Crystal record: BaInCu2 (R3m)

This crystal was derived from BaMgCu2 (R3m) by replacing Mg by In.

How was it computed?
Our DFT code relaxed the cell in r2SCAN, with our DFT code's soft PAW datasets, plane waves to 500 eV, Gaussian smearing of 0.1 eV. A copy was also relaxed with PBEsol (our DFT code).

Computing times, on virtual CPUs of a shared AMD EPYC server
Method | k-points | One run
r2SCAN (our DFT code) | 9×9×9 | 56 s on 1 CPU
PBEsol (our DFT code) | 9×9×9 | 39 s on 1 CPU
r2SCAN+D3(BJ) (GPAW) | 9×9×9 | not given
HSE06 (our DFT code) | 7×7×7 | 66 s on 4 CPUs
One run is the wall time to compute the 4-atom cell from scratch, at fixed geometry with those k-points, plus any analysis of its bands, orbitals and charges, which differs between methods.

The plasma energy is the unscreened one, from the bands' slopes on the Fermi surface, which was sampled on a fine grid of its own, and not on the k-mesh. It is not the plasmon's energy, which is shifted by transitions between bands. Among metals that have been measured, Drude fits to optical data mostly come within 10% of such values for simple and noble metals. They are up to about 40% lower for transition metals and their compounds, and lower still for strongly correlated ones. The mean over directions is a root mean square, and can be far from the value in any one direction: here the values in the basal plane and along c differ by a factor of up to 2.5. The resistivity is only the part that phonons cause in a perfect, ordered crystal, by the Boltzmann equation with harmonic phonons and no thermal expansion. In tests, half of 74 compounds measured 1.1 to 2 times r2SCAN's value, or 1.2 to 2.1 times PBEsol's, in part from their defects. A quarter measured more, carbides often several times as much, and a few about a third less than was computed. The mean over directions is the inverse of the mean conductivity, and is near a polycrystal's value.

Where are the atoms?
The crystal is trigonal (R3m). Its primitive cell in extended XYZ format, in Å:
4
Lattice="2.1951 3.802 0 -2.1951 3.802 0 0 -2.5347 6.0349" pbc="T T T"
In 0 5.069 2.671
Cu 0 2.535 3.559
Cu 0 0 3.652
Ba 0 0 0.072

What is known of its stability?
At 0 K, r2SCAN finds an imaginary vibration in a supercell of 256 atoms, which may only come from too few k-points, though PBEsol finds no imaginary vibration in a supercell of 256 atoms.

What does the calculation predict?
Property | Method and value
Formation energy (eV/atom) | r2SCAN gives −0.165, PBEsol gives −0.112
Volume per atom (Å³) | r2SCAN gives 25.18, PBEsol gives 24.25
Resistivity from phonons at 300 K (mean over directions), in μΩ cm | PBEsol gives 25.3
Drude plasma energy (mean over directions), in eV | r2SCAN gives 4.54, PBEsol gives 4.49

It has no band gap in r2SCAN. It has none in HSE06 either.